Relaxed structures: RuSi

A uniaxial stress strained RuSi along [110]. Positive strain is tensile. The atoms and the rest of the lattice relaxed, so that the only stress is the imposed one.

RuSi (P213), relaxed in SOGGA11 (VASP):
{"group": "P2_13", "cell": {"a": 4.761}, "sites": [["Ru", "4a", 0.1311, 0.1311, 0.1311], ["Si", "4a", 0.0833, 0.5833, 0.9167]]}

RuSi (P213), -1% uniaxial strain along [110], relaxed in HSE06 (our DFT code):
{"group": "P2_1", "cell": {"a": 4.661, "b": 4.707, "c": 4.662, "beta": 90.6}, "sites": [["Ru", "2a", 0.1199, 0.6208, 0.3712], ["Ru", "2a", 0.38, 0.3783, 0.8721], ["Si", "2a", 0.088, 0.0868, 0.1617], ["Si", "2a", 0.4122, 0.9141, 0.6607]]}

RuSi (P213), -1% uniaxial strain along [110], relaxed in PBEsol (our DFT code):
{"group": "P2_1", "cell": {"a": 4.667, "b": 4.714, "c": 4.668, "beta": 90.6}, "sites": [["Ru", "2a", 0.1175, 0.6184, 0.3689], ["Ru", "2a", 0.3823, 0.3807, 0.8697], ["Si", "2a", 0.0889, 0.0875, 0.1611], ["Si", "2a", 0.4113, 0.9134, 0.66]]}

RuSi (P213), -1% uniaxial strain along [110], relaxed in r2SCAN (our DFT code):
{"group": "P2_1", "cell": {"a": 4.682, "b": 4.73, "c": 4.682, "beta": 90.59}, "sites": [["Ru", "2a", 0.1191, 0.62, 0.3705], ["Ru", "2a", 0.3807, 0.3792, 0.8713], ["Si", "2a", 0.0883, 0.0867, 0.1617], ["Si", "2a", 0.412, 0.9142, 0.6605]]}

RuSi (P213), -1% uniaxial strain along [110], relaxed in SOGGA11 (VASP):
{"group": "P2_1", "cell": {"a": 4.734, "b": 4.791, "c": 4.736, "beta": 90.51}, "sites": [["Ru", "2a", 0.1293, 0.6307, 0.381], ["Ru", "2a", 0.3705, 0.3685, 0.8817], ["Si", "2a", 0.0839, 0.0821, 0.1653], ["Si", "2a", 0.4161, 0.9187, 0.6645]]}

RuSi (P213), -0.5% uniaxial strain along [110], relaxed in HSE06 (our DFT code):
{"group": "P2_1", "cell": {"a": 4.672, "b": 4.695, "c": 4.672, "beta": 90.3}, "sites": [["Ru", "2a", 0.1206, 0.6211, 0.3713], ["Ru", "2a", 0.3793, 0.3785, 0.8717], ["Si", "2a", 0.0878, 0.0871, 0.1621], ["Si", "2a", 0.4123, 0.9133, 0.6616]]}

RuSi (P213), -0.5% uniaxial strain along [110], relaxed in PBEsol (our DFT code):
{"group": "P2_1", "cell": {"a": 4.678, "b": 4.702, "c": 4.679, "beta": 90.3}, "sites": [["Ru", "2a", 0.1182, 0.6186, 0.3689], ["Ru", "2a", 0.3817, 0.3809, 0.8693], ["Si", "2a", 0.0886, 0.0879, 0.1614], ["Si", "2a", 0.4115, 0.9125, 0.6609]]}

RuSi (P213), -0.5% uniaxial strain along [110], relaxed in r2SCAN (our DFT code):
{"group": "P2_1", "cell": {"a": 4.693, "b": 4.717, "c": 4.693, "beta": 90.3}, "sites": [["Ru", "2a", 0.1198, 0.6203, 0.3705], ["Ru", "2a", 0.3801, 0.3793, 0.871], ["Si", "2a", 0.088, 0.0871, 0.1621], ["Si", "2a", 0.4122, 0.9133, 0.6615]]}

RuSi (P213), -0.5% uniaxial strain along [110], relaxed in SOGGA11 (VASP):
{"group": "P2_1", "cell": {"a": 4.748, "b": 4.776, "c": 4.748, "beta": 90.26}, "sites": [["Ru", "2a", 0.1302, 0.6309, 0.3811], ["Ru", "2a", 0.3697, 0.3687, 0.8814], ["Si", "2a", 0.0836, 0.0827, 0.166], ["Si", "2a", 0.4165, 0.9177, 0.6657]]}

RuSi (P213), +0.5% uniaxial strain along [110], relaxed in HSE06 (our DFT code):
{"group": "P2_1", "cell": {"a": 4.695, "b": 4.672, "c": 4.695, "beta": 90.29}, "sites": [["Ru", "2a", 0.122, 0.8784, 0.6286], ["Ru", "2a", 0.378, 0.1212, 0.1291], ["Si", "2a", 0.0873, 0.4121, 0.8371], ["Si", "2a", 0.4126, 0.5883, 0.3367]]}

RuSi (P213), +0.5% uniaxial strain along [110], relaxed in PBEsol (our DFT code):
{"group": "P2_1", "cell": {"a": 4.701, "b": 4.678, "c": 4.701, "beta": 90.3}, "sites": [["Ru", "2a", 0.1196, 0.8808, 0.631], ["Ru", "2a", 0.3804, 0.1188, 0.1314], ["Si", "2a", 0.088, 0.4114, 0.8379], ["Si", "2a", 0.4119, 0.589, 0.3375]]}

RuSi (P213), +0.5% uniaxial strain along [110], relaxed in r2SCAN (our DFT code):
{"group": "P2_1", "cell": {"a": 4.716, "b": 4.693, "c": 4.716, "beta": 90.29}, "sites": [["Ru", "2a", 0.1213, 0.8791, 0.6293], ["Ru", "2a", 0.3788, 0.1205, 0.1298], ["Si", "2a", 0.0872, 0.4119, 0.8372], ["Si", "2a", 0.4126, 0.5885, 0.3367]]}

RuSi (P213), +0.5% uniaxial strain along [110], relaxed in SOGGA11 (VASP):
{"group": "P2_1", "cell": {"a": 4.774, "b": 4.746, "c": 4.774, "beta": 90.26}, "sites": [["Ru", "2a", 0.132, 0.8687, 0.6187], ["Ru", "2a", 0.3681, 0.1309, 0.1191], ["Si", "2a", 0.0831, 0.4161, 0.8326], ["Si", "2a", 0.4169, 0.5842, 0.3322]]}

RuSi (P213), +1% uniaxial strain along [110], relaxed in HSE06 (our DFT code):
{"group": "P2_1", "cell": {"a": 4.706, "b": 4.661, "c": 4.707, "beta": 90.59}, "sites": [["Ru", "2a", 0.1227, 0.8782, 0.6285], ["Ru", "2a", 0.3774, 0.121, 0.1294], ["Si", "2a", 0.0871, 0.4118, 0.8366], ["Si", "2a", 0.4128, 0.589, 0.3359]]}

RuSi (P213), +1% uniaxial strain along [110], relaxed in PBEsol (our DFT code):
{"group": "P2_1", "cell": {"a": 4.712, "b": 4.666, "c": 4.713, "beta": 90.59}, "sites": [["Ru", "2a", 0.1203, 0.8806, 0.6309], ["Ru", "2a", 0.3798, 0.1186, 0.1318], ["Si", "2a", 0.0877, 0.411, 0.8376], ["Si", "2a", 0.4121, 0.5898, 0.3367]]}

RuSi (P213), +1% uniaxial strain along [110], relaxed in r2SCAN (our DFT code):
{"group": "P2_1", "cell": {"a": 4.727, "b": 4.681, "c": 4.728, "beta": 90.58}, "sites": [["Ru", "2a", 0.122, 0.8789, 0.6292], ["Ru", "2a", 0.3781, 0.1203, 0.1301], ["Si", "2a", 0.0869, 0.4116, 0.8368], ["Si", "2a", 0.4128, 0.5892, 0.3359]]}

RuSi (P213), +1% uniaxial strain along [110], relaxed in SOGGA11 (VASP):
{"group": "P2_1", "cell": {"a": 4.786, "b": 4.731, "c": 4.788, "beta": 90.52}, "sites": [["Ru", "2a", 0.1329, 0.8686, 0.6186], ["Ru", "2a", 0.3673, 0.1306, 0.1194], ["Si", "2a", 0.0829, 0.4156, 0.8319], ["Si", "2a", 0.4171, 0.5852, 0.3312]]}

RuSi (P213), +1% uniaxial strain along [110], other dimensions held, relaxed in HSE06 (our DFT code):
{"group": "P2_1", "cell": {"a": 4.707, "b": 4.684, "c": 4.707, "beta": 90.57}, "sites": [["Ru", "2a", 0.1287, 0.8784, 0.3774], ["Ru", "2a", 0.3722, 0.6224, 0.8773], ["Si", "2a", 0.1631, 0.0874, 0.9131], ["Si", "2a", 0.3362, 0.4118, 0.4129]]}

RuSi (P213), +1% uniaxial strain along [110], other dimensions held, relaxed in PBEsol (our DFT code):
{"group": "P2_1", "cell": {"a": 4.713, "b": 4.69, "c": 4.713, "beta": 90.57}, "sites": [["Ru", "2a", 0.131, 0.8808, 0.3798], ["Ru", "2a", 0.3699, 0.62, 0.8796], ["Si", "2a", 0.1622, 0.0882, 0.9124], ["Si", "2a", 0.337, 0.411, 0.4122]]}

RuSi (P213), +1% uniaxial strain along [110], other dimensions held, relaxed in r2SCAN (our DFT code):
{"group": "P2_1", "cell": {"a": 4.728, "b": 4.705, "c": 4.728, "beta": 90.57}, "sites": [["Ru", "2a", 0.1293, 0.8791, 0.3781], ["Ru", "2a", 0.3716, 0.6217, 0.8779], ["Si", "2a", 0.1629, 0.0875, 0.9132], ["Si", "2a", 0.3361, 0.4117, 0.4129]]}

RuSi (P213), +1% uniaxial strain along [110], other dimensions held, relaxed in SOGGA11 (VASP):
{"group": "P2_1", "cell": {"a": 4.785, "b": 4.761, "c": 4.785, "beta": 90.57}, "sites": [["Ru", "2a", 0.1185, 0.8685, 0.3675], ["Ru", "2a", 0.3823, 0.6323, 0.8672], ["Si", "2a", 0.1674, 0.0831, 0.9173], ["Si", "2a", 0.3318, 0.416, 0.4173]]}
